ZrNbTiN3 (P6322)

This crystal was built from ZrNbMoN3 (P6322; itself made from MoN by substitution) by replacing Mo by Ti.

Our DFT code relaxed the cell in r2SCAN, with our DFT code's soft PAW datasets, plane waves to 500 eV, Gaussian smearing of 0.1 eV. A copy was also relaxed with the hybrid HSE06 (our DFT code) and PBEsol (our DFT code).

Computing times, on virtual CPUs of a shared AMD EPYC server
Method | k-points | One run
r2SCAN (our DFT code) | 7×7×6 | 43 s on 1 CPU
PBEsol (our DFT code) | 7×7×6 | 31 s on 1 CPU
MS-B86bl (VASP) | 7×7×6 | not given
rSCAN (VASP) | 7×7×6 | not given
HSE06 (our DFT code) | 7×7×6 | 70 s on 6 CPUs
HISS (our DFT code) | 7×7×6 | 73 s on 6 CPUs
PBEsol+DMFT (w2dynamics) | 10×10×8 | not given
One run is the wall time to compute the 12-atom cell from scratch, at fixed geometry with those k-points, plus any analysis of its bands, orbitals and charges, which differs between methods. DMFT's k-points and times are for primitive cells, which can have fewer atoms, and one run covers its bands and all the iterations of its loop.

The resistivity is only the part that phonons cause in a perfect, ordered crystal, by the Boltzmann equation with harmonic phonons and no thermal expansion. In tests, half of 74 compounds measured 1.1 to 2 times r2SCAN's value, or 1.2 to 2.1 times PBEsol's, in part from their defects. A quarter measured more, carbides often several times as much, and a few about a third less than was computed. With a mean free path under about 3 nm a real metal's resistivity begins to saturate. That is left out, and may be why PBEsol puts titanium's and vanadium's about 25% high. Vanadium's is 60% high in r2SCAN, which makes its coupling too strong. The mean over directions is the inverse of the mean conductivity, and is near a polycrystal's value. HSE06 tends to make a metal's bands too wide and its moments too large, so a GGA is often nearer to measurement.

Hexagonal, P6322 (No. 182), with a = 5.264 Å, c = 5.555 Å
N 6g (0, 0.3210, 0)
Zr 2d (2/3, 1/3, 1/4)
Nb 2c (1/3, 2/3, 1/4)
Ti 2b (0, 0, 1/4)

At 0 K, r2SCAN finds no imaginary vibration in a supercell of 96 atoms.

Method | Formation energy (eV/atom) | Volume per atom (Å³) | Resistivity from phonons at 300 K (mean over directions), in μΩ cm | Bulk modulus (GPa)
r2SCAN | −1.396 | 11.11 | 54.2 | n/a
HSE06 | −1.288 | 10.92 | n/a | n/a
PBEsol | −1.396 | 10.87 | 34.4 | 277

It has no band gap in r2SCAN, and the states at the Fermi level are mainly Nb d and Ti d. It has none in HSE06 or HISS either. Dynamical mean-field theory (PBEsol+DMFT in w2dynamics; U = 3.1 eV and J = 0.48 eV on Nb d; U = 4.6 eV and J = 0.57 eV on Ti d; a static U of 6 eV on N p) describes the paramagnet at 600 K. Such results depend on U and J, and some true Mott insulators stay metals. The paramagnet is a Fermi liquid. It has a mass enhancement of 1.2 and no large unscreened d moment.